Relaxed structures: In2S3

In In2S3, every In atom was replaced by Al or Ga. Each began in the structure of In2S3, and the atoms and the lattice relaxed within its symmetry.

Ga2S3 (R-3c), relaxed in PBEsol (GPAW):
{"group": "R-3c", "cell": {"a": 6.152, "c": 16.626}, "sites": [["Ga", "12c", 0, 0, 0.1466], ["S", "18e", 0, 0.3004, 0.75]]}
